As2YB3N6 (P3m1)

As2YB3N6 was built from Ga2AlB3N6 (P3m1; itself made from BN by substitution) by replacing Ga by As, then replacing Al by Y.

Method
PBE+D3(BJ): plane-wave DFT (VASP), gave the structure

Computing times, on virtual CPUs of a shared server
Method | k-points | One run
PBE+D3(BJ) (VASP) | 13×13×2 | 7.7 min on 1 CPU
One run is the wall time to compute the 12-atom cell from scratch, at fixed geometry with those k-points, plus any analysis of its bands, orbitals and charges, which differs between methods.

A machine-learned potential finds that this structure, once disturbed, distorts and gains at least 554 meV per atom. The density of states is a broadened average over interpolated bands, and can be 20% or more from the value at the Fermi level itself.

Structure
The crystal is trigonal (P3m1). Its primitive cell in extended XYZ format, in Å:
12
Lattice="2.7288 0 0 -1.3644 2.3632 0 0 0 21.789" pbc="T T T"
B 0 0 1.739
B 0 0 12.503
B 0 0 20.156
N 1.364 0.788 1.738
N 0 1.575 6.356
N 1.364 0.788 9.798
N 0 1.575 12.523
N 1.364 0.788 15.575
N 0 1.575 20.16
Y 0 0 8.42
As 0 0 5.164
As 0 0 16.602

Stability
In PBE+D3(BJ) it is unstable against its elements.

Properties
Method | Formation energy (eV/atom) | Volume per atom (Å³) | Density of states within 0.4 eV of E_F (states/eV per atom)
PBE+D3(BJ) | 0.042 | 11.71 | 0.24

It has no band gap in PBE+D3(BJ), and the states at the Fermi level are mainly N p and Y d. The tight-binding model GFN1-xTB disagrees on the density of states within 0.4 eV of E_F, giving 0.41 states/eV per atom.